Relaxed structures: Ga4NPAs2

In Ga4NPAs2, every Ga atom was replaced by B or Al. Each began in the structure of Ga4NPAs2, and the atoms and the lattice relaxed within its symmetry.

B4NPAs2 (Pm), unstable to distortion according to a learned potential, relaxed in PBEsol:
{"group": "Pm", "cell": {"a": 5.161, "b": 3.125, "c": 5.429, "beta": 90.27}, "sites": [["As", "1a", 0.1316, 0, 0.329], ["As", "1a", 0.6185, 0, 0.6811], ["B", "1a", 0.0232, 0, 0.7096], ["B", "1a", 0.5244, 0, 0.3243], ["B", "1b", 0.0092, 0.5, 0.1152], ["B", "1b", 0.4405, 0.5, 0.845], ["N", "1b", 0.1272, 0.5, 0.8431], ["P", "1b", 0.6294, 0.5, 0.1528]]}

B4NPAs2 (Pm), unstable to distortion according to a learned potential, relaxed in HSE06:
{"group": "Pm", "cell": {"a": 5.162, "b": 3.127, "c": 5.432, "beta": 90.23}, "sites": [["As", "1a", 0.132, 0, 0.3284], ["As", "1a", 0.6179, 0, 0.6809], ["B", "1a", 0.0227, 0, 0.7089], ["B", "1a", 0.5242, 0, 0.3246], ["B", "1b", 0.0096, 0.5, 0.1156], ["B", "1b", 0.4411, 0.5, 0.8451], ["N", "1b", 0.1274, 0.5, 0.8433], ["P", "1b", 0.6291, 0.5, 0.1532]]}

Al4NPAs2 (Pm), relaxed in PBEsol:
{"group": "Pm", "cell": {"a": 6.093, "b": 3.725, "c": 6.506, "beta": 90.46}, "sites": [["Al", "1a", 0.0294, 0, 0.7158], ["Al", "1a", 0.5223, 0, 0.3258], ["Al", "1b", 0.0158, 0.5, 0.1189], ["Al", "1b", 0.4362, 0.5, 0.8361], ["As", "1a", 0.1248, 0, 0.3391], ["As", "1a", 0.623, 0, 0.6814], ["N", "1b", 0.1212, 0.5, 0.8381], ["P", "1b", 0.6312, 0.5, 0.1448]]}

Al4NPAs2 (Pm), relaxed in HSE06:
{"group": "Pm", "cell": {"a": 6.1, "b": 3.729, "c": 6.505, "beta": 90.39}, "sites": [["Al", "1a", 0.0282, 0, 0.7136], ["Al", "1a", 0.5222, 0, 0.3259], ["Al", "1b", 0.0155, 0.5, 0.1191], ["Al", "1b", 0.4367, 0.5, 0.8372], ["As", "1a", 0.1258, 0, 0.3377], ["As", "1a", 0.6221, 0, 0.6813], ["N", "1b", 0.1224, 0.5, 0.8391], ["P", "1b", 0.6312, 0.5, 0.1461]]}

Al4NPAs2 (Pm), held on the lattice of Ga4NPAs2, relaxed in r2SCAN:
{"group": "Pm", "cell": {"a": 6.165, "b": 3.757, "c": 6.519, "beta": 90.38}, "sites": [["Al", "1a", 0.0268, 0, 0.7119], ["Al", "1a", 0.5211, 0, 0.3259], ["Al", "1b", 0.0147, 0.5, 0.1195], ["Al", "1b", 0.4374, 0.5, 0.8377], ["As", "1a", 0.127, 0, 0.3362], ["As", "1a", 0.6216, 0, 0.6816], ["N", "1b", 0.1237, 0.5, 0.8397], ["P", "1b", 0.6316, 0.5, 0.1474]]}

Al4NPAs2 (Pm), held on the lattice of Ga4NPAs2, relaxed in PBEsol:
{"group": "Pm", "cell": {"a": 6.152, "b": 3.745, "c": 6.515, "beta": 90.46}, "sites": [["Al", "1a", 0.0287, 0, 0.7149], ["Al", "1a", 0.5221, 0, 0.3258], ["Al", "1b", 0.015, 0.5, 0.1186], ["Al", "1b", 0.4358, 0.5, 0.8368], ["As", "1a", 0.1262, 0, 0.3378], ["As", "1a", 0.6225, 0, 0.6822], ["N", "1b", 0.1221, 0.5, 0.8383], ["P", "1b", 0.6317, 0.5, 0.1455]]}

Al4NPAs2 (Pm), held on the lattice of Ga4NPAs2, relaxed in HSE06:
{"group": "Pm", "cell": {"a": 6.171, "b": 3.763, "c": 6.532, "beta": 90.4}, "sites": [["Al", "1a", 0.0272, 0, 0.7126], ["Al", "1a", 0.5221, 0, 0.3257], ["Al", "1b", 0.0148, 0.5, 0.1188], ["Al", "1b", 0.4365, 0.5, 0.838], ["As", "1a", 0.1272, 0, 0.336], ["As", "1a", 0.6211, 0, 0.682], ["N", "1b", 0.1234, 0.5, 0.8397], ["P", "1b", 0.6316, 0.5, 0.147]]}
